Relaxed structures: Ag2AlBS4

In Ag2AlBS4, a fraction x of the Ag atoms was replaced by Na. Every composition used one cell of 16 atoms with 4 of these sites, and the atoms and the lattice relaxed.

Ag2AlBS4 (C2), relaxed in PBEsol (VASP):
{"group": "C2", "cell": {"a": 7.741, "b": 9.672, "c": 5.474, "beta": 134.99}, "sites": [["Ag", "2a", 0, 0.0001, 0], ["Ag", "2b", 0, 0.25, 0.5], ["Al", "2a", 0, 0.5, 0], ["B", "2b", 0, 0.75, 0.5], ["S", "4c", 0.1884, 0.6364, 0.9091], ["S", "4c", 0.2207, 0.8636, 0.5323]]}

NaAg3Al2B2S8 (C2), relaxed in r2SCAN (VASP):
{"group": "C2", "cell": {"a": 8.009, "b": 9.422, "c": 8.012, "beta": 90.04}, "sites": [["Ag", "2b", 0, 0.4974, 0.5], ["Ag", "4c", 0.2459, 0.7501, 0.2518], ["Al", "2a", 0, 0.4994, 0], ["Al", "2b", 0, 0.0011, 0.5], ["B", "4c", 0.2479, 0.75, 0.7477], ["Na", "2a", 0, 0.0015, 0], ["S", "4c", 0.0487, 0.363, 0.2293], ["S", "4c", 0.0497, 0.8654, 0.7242], ["S", "4c", 0.2234, 0.6381, 0.9502], ["S", "4c", 0.2305, 0.1337, 0.4515]]}

NaAgAlBS4 (C2), relaxed in PBEsol (VASP):
{"group": "C2", "cell": {"a": 8.01, "b": 9.429, "c": 5.665, "beta": 134.99}, "sites": [["Ag", "2b", 0, 0.25, 0.5], ["Al", "2a", 0, 0.5, 0], ["B", "2b", 0, 0.75, 0.5], ["Na", "2a", 0, 0.0001, 0], ["S", "4c", 0.1764, 0.639, 0.4483], ["S", "4c", 0.2281, 0.861, 0.9045]]}

NaAgAlBS4 (C2), relaxed in r2SCAN (VASP):
{"group": "C2", "cell": {"a": 8.151, "b": 9.237, "c": 5.765, "beta": 134.96}, "sites": [["Ag", "2b", 0, 0.2498, 0.5], ["Al", "2a", 0, 0.4999, 0], ["B", "2b", 0, 0.75, 0.5], ["Na", "2a", 0, 0.0006, 0], ["S", "4c", 0.1725, 0.6365, 0.4458], ["S", "4c", 0.2264, 0.8634, 0.8991]]}

Na3AgAl2B2S8 (C2), relaxed in r2SCAN (VASP):
{"group": "C2", "cell": {"a": 8.525, "b": 8.464, "c": 8.491, "beta": 90.07}, "sites": [["Ag", "2b", 0, 0.4957, 0.5], ["Al", "2a", 0, 0.4986, 0], ["Al", "2b", 0, 0.0013, 0.5], ["B", "4c", 0.2477, 0.7494, 0.7496], ["Na", "2a", 0, 0.0063, 0], ["Na", "4c", 0.2462, 0.7526, 0.2573], ["S", "4c", 0.0571, 0.3671, 0.2271], ["S", "4c", 0.06, 0.8746, 0.7235], ["S", "4c", 0.2207, 0.6326, 0.9446], ["S", "4c", 0.2296, 0.1228, 0.4393]]}

Na2AlBS4 (C2), relaxed in PBEsol (VASP):
{"group": "C2", "cell": {"a": 8.689, "b": 8.155, "c": 6.146, "beta": 134.98}, "sites": [["Al", "2a", 0, 0.5, 0], ["B", "2b", 0, 0.2499, 0.5], ["Na", "2a", 0, 0.0002, 0], ["Na", "2b", 0, 0.7503, 0.5], ["S", "4c", 0.161, 0.3719, 0.878], ["S", "4c", 0.217, 0.1279, 0.556]]}
